Relaxed structures: NaAlPb2O6

One point defect at a time was put into NaAlPb2O6: Na-on-Al antisite; Pb vacancy (site 1 of 2); Al-on-Pb antisite (site 2 of 2). The perfect cell has 40 atoms. Its lattice was held, and the atoms relaxed.

NaAlPb2O6 (R3), relaxed in r2SCAN (VASP):
{"group": "R3", "cell": {"a": 5.406, "c": 14.473}, "sites": [["Al", "3a", 0, 0, 0.4833], ["Na", "3a", 0, 0, 0.9976], ["O", "9b", 0.0061, 0.7306, 0.396], ["O", "9b", 0.0136, 0.3729, 0.2162], ["Pb", "3a", 0, 0, 0.2765], ["Pb", "3a", 0, 0, 0.783]]}

A neutral Na-on-Al antisite in NaAlPb2O6 (R3), 40-atom cell, spin-polarized, relaxed in r2SCAN (VASP):
{"group": "R3", "cell": {"a": 10.812, "c": 14.473}, "sites": [["Al", "9b", 0.1639, 0.3359, 0.8504], ["Na", "3a", 0, 0, 0.002], ["Na", "3a", 0, 0, 0.4967], ["Na", "9b", 0.1626, 0.8281, 0.3322], ["O", "9b", 0.0042, 0.3212, 0.7845], ["O", "9b", 0.0051, 0.6339, 0.6033], ["O", "9b", 0.013, 0.1445, 0.6195], ["O", "9b", 0.0138, 0.825, 0.785], ["O", "9b", 0.0156, 0.8254, 0.4445], ["O", "9b", 0.0225, 0.1971, 0.9362], ["O", "9b", 0.1676, 0.4711, 0.9388], ["O", "9b", 0.1713, 0.1456, 0.1171], ["Pb", "3a", 0, 0, 0.2191], ["Pb", "3a", 0, 0, 0.7344], ["Pb", "9b", 0.0004, 0.5059, 0.2121], ["Pb", "9b", 0.0095, 0.5052, 0.7228]]}

A neutral Na-on-Al antisite in NaAlPb2O6 (R3), 40-atom cell, spin-polarized, relaxed in PBEsol (VASP):
{"group": "R3", "cell": {"a": 10.839, "c": 14.507}, "sites": [["Al", "9b", 0.1642, 0.3354, 0.8502], ["Na", "3a", 0, 0, 0.5019], ["Na", "3a", 0, 0, 0.9991], ["Na", "9b", 0.1637, 0.8298, 0.3316], ["O", "9b", 0.0046, 0.3227, 0.7858], ["O", "9b", 0.0047, 0.6337, 0.6029], ["O", "9b", 0.0125, 0.8255, 0.7853], ["O", "9b", 0.016, 0.8259, 0.4446], ["O", "9b", 0.017, 0.1515, 0.6204], ["O", "9b", 0.0251, 0.1986, 0.9365], ["O", "9b", 0.1699, 0.4717, 0.9389], ["O", "9b", 0.1715, 0.1453, 0.1163], ["Pb", "3a", 0, 0, 0.2171], ["Pb", "3a", 0, 0, 0.7278], ["Pb", "9b", 0.0001, 0.5045, 0.2131], ["Pb", "9b", 0.0089, 0.5055, 0.723]]}

A neutral Pb vacancy (site 1 of 2) in NaAlPb2O6 (R3), 40-atom cell, spin-polarized, relaxed in r2SCAN (VASP):
{"group": "R3", "cell": {"a": 10.812, "c": 14.473}, "sites": [["Al", "3a", 0, 0, 0.5149], ["Al", "9b", 0.0017, 0.5067, 0.5145], ["Na", "3a", 0, 0, 0.0246], ["Na", "9b", 0.003, 0.5037, 0.0012], ["O", "9b", 0.0025, 0.8223, 0.7847], ["O", "9b", 0.0052, 0.6429, 0.6014], ["O", "9b", 0.008, 0.3196, 0.7839], ["O", "9b", 0.0175, 0.8574, 0.4489], ["O", "9b", 0.0319, 0.2022, 0.9392], ["O", "9b", 0.1369, 0.0007, 0.6025], ["O", "9b", 0.1538, 0.4474, 0.9395], ["O", "9b", 0.1694, 0.6926, 0.7772], ["Pb", "3a", 0, 0, 0.7213], ["Pb", "9b", 0.001, 0.4972, 0.2162], ["Pb", "9b", 0.1644, 0.83, 0.0623]]}

A neutral Pb vacancy (site 1 of 2) in NaAlPb2O6 (R3), 40-atom cell, spin-polarized, relaxed in PBEsol (VASP):
{"group": "R3", "cell": {"a": 10.839, "c": 14.507}, "sites": [["Al", "3a", 0, 0, 0.5149], ["Al", "9b", 0.0025, 0.5084, 0.5148], ["Na", "3a", 0, 0, 0.0283], ["Na", "9b", 0.0045, 0.5038, 0.9989], ["O", "9b", 0.0015, 0.8218, 0.7842], ["O", "9b", 0.0084, 0.6454, 0.6017], ["O", "9b", 0.0098, 0.3213, 0.7842], ["O", "9b", 0.0195, 0.8591, 0.4483], ["O", "9b", 0.0312, 0.1999, 0.9385], ["O", "9b", 0.1369, 0.0012, 0.6022], ["O", "9b", 0.1512, 0.4405, 0.9413], ["O", "9b", 0.168, 0.6905, 0.7792], ["Pb", "3a", 0, 0, 0.7208], ["Pb", "9b", 0.0018, 0.4963, 0.2146], ["Pb", "9b", 0.1635, 0.8282, 0.0625]]}

A neutral Al-on-Pb antisite (site 2 of 2) in NaAlPb2O6 (R3), 40-atom cell, spin-polarized, relaxed in r2SCAN (VASP):
{"group": "R3", "cell": {"a": 10.812, "c": 14.473}, "sites": [["Al", "3a", 0, 0, 0.5258], ["Al", "3a", 0, 0, 0.7249], ["Al", "9b", 0.0067, 0.5031, 0.5129], ["Na", "3a", 0, 0, 0.9966], ["Na", "9b", 0.1715, 0.3444, 0.3326], ["O", "9b", 0.0016, 0.6364, 0.6002], ["O", "9b", 0.0036, 0.321, 0.7846], ["O", "9b", 0.0077, 0.843, 0.7837], ["O", "9b", 0.0092, 0.8517, 0.4563], ["O", "9b", 0.0218, 0.1383, 0.6165], ["O", "9b", 0.029, 0.2018, 0.9392], ["O", "9b", 0.1695, 0.4722, 0.9358], ["O", "9b", 0.1776, 0.6892, 0.7803], ["Pb", "3a", 0, 0, 0.2132], ["Pb", "9b", 0.1673, 0.8316, 0.0548], ["Pb", "9b", 0.168, 0.8295, 0.5468]]}

A neutral Al-on-Pb antisite (site 2 of 2) in NaAlPb2O6 (R3), 40-atom cell, spin-polarized, relaxed in PBEsol (VASP):
{"group": "R3", "cell": {"a": 10.839, "c": 14.507}, "sites": [["Al", "3a", 0, 0, 0.5265], ["Al", "3a", 0, 0, 0.7242], ["Al", "9b", 0.0065, 0.5028, 0.5131], ["Na", "3a", 0, 0, 0.9959], ["Na", "9b", 0.1715, 0.3447, 0.332], ["O", "9b", 0.0019, 0.6357, 0.6004], ["O", "9b", 0.0032, 0.3207, 0.7845], ["O", "9b", 0.0077, 0.843, 0.784], ["O", "9b", 0.0094, 0.8518, 0.4562], ["O", "9b", 0.0225, 0.139, 0.617], ["O", "9b", 0.0288, 0.2022, 0.9391], ["O", "9b", 0.17, 0.4719, 0.9356], ["O", "9b", 0.1778, 0.689, 0.7802], ["Pb", "3a", 0, 0, 0.2126], ["Pb", "9b", 0.1673, 0.8302, 0.5472], ["Pb", "9b", 0.1674, 0.8315, 0.0548]]}
